Relaxed structures: Ca3NBi

In Ca3NBi, every Ca atom was replaced by Sr or Pb. Each began in the structure of Ca3NBi, and the atoms and the lattice relaxed within its symmetry.

Ca3NBi (Pm-3m), relaxed in LAK (VASP):
{"group": "Pm-3m", "cell": {"a": 4.93}, "sites": [["Bi", "1a", 0, 0, 0], ["Ca", "3c", 0, 0.5, 0.5], ["N", "1b", 0.5, 0.5, 0.5]]}

Sr3NBi (Pm-3m), relaxed in LAK (VASP):
{"group": "Pm-3m", "cell": {"a": 5.284}, "sites": [["Bi", "1a", 0, 0, 0], ["N", "1b", 0.5, 0.5, 0.5], ["Sr", "3c", 0, 0.5, 0.5]]}

Pb3NBi (Pm-3m), unstable to distortion according to a learned potential, relaxed in PBEsol (VASP):
{"group": "Pm-3m", "cell": {"a": 5.028}, "sites": [["Bi", "1a", 0, 0, 0], ["N", "1b", 0.5, 0.5, 0.5], ["Pb", "3c", 0, 0.5, 0.5]]}

Pb3NBi (Pm-3m), unstable to distortion according to a learned potential, relaxed in PBE (GPAW):
{"group": "Pm-3m", "cell": {"a": 5.115}, "sites": [["Bi", "1a", 0, 0, 0], ["N", "1b", 0.5, 0.5, 0.5], ["Pb", "3c", 0, 0.5, 0.5]]}

Pb3NBi (Pm-3m), unstable to distortion according to a learned potential, relaxed in LAK (VASP):
{"group": "Pm-3m", "cell": {"a": 5.227}, "sites": [["Bi", "1a", 0, 0, 0], ["N", "1b", 0.5, 0.5, 0.5], ["Pb", "3c", 0, 0.5, 0.5]]}

Pb3NBi (Pm-3m), held on the lattice of Ca3NBi, relaxed in PBEsol (VASP):
{"group": "Pm-3m", "cell": {"a": 4.85}, "sites": [["Bi", "1a", 0, 0, 0], ["N", "1b", 0.5, 0.5, 0.5], ["Pb", "3c", 0, 0.5, 0.5]]}

Pb3NBi (Pm-3m), held on the lattice of Ca3NBi, relaxed in PBE (GPAW):
{"group": "Pm-3m", "cell": {"a": 4.918}, "sites": [["Bi", "1a", 0, 0, 0], ["N", "1b", 0.5, 0.5, 0.5], ["Pb", "3c", 0, 0.5, 0.5]]}

Pb3NBi (Pm-3m), held on the lattice of Ca3NBi, relaxed in LAK (VASP):
{"group": "Pm-3m", "cell": {"a": 4.931}, "sites": [["Bi", "1a", 0, 0, 0], ["N", "1b", 0.5, 0.5, 0.5], ["Pb", "3c", 0, 0.5, 0.5]]}
